Relaxed structures: HfS2

In a sheet of HfS2, a fraction x of the S atoms was replaced by Se. Every composition used one cell of 6 atoms with 4 of these sites, and the atoms and the in-plane lattice relaxed.

A sheet of Hf2Se3S, relaxed in PBE (VASP):
6
Lattice="0 6.4639 0 -3.7395 0 0 0 0 16.0092" pbc="T T F"
Se -1.87 1.08 6.38
S 0 4.305 6.588
Hf -1.87 3.247 7.961
Hf 0 6.448 7.968
Se 0 2.147 9.56
Se -1.87 5.397 9.57
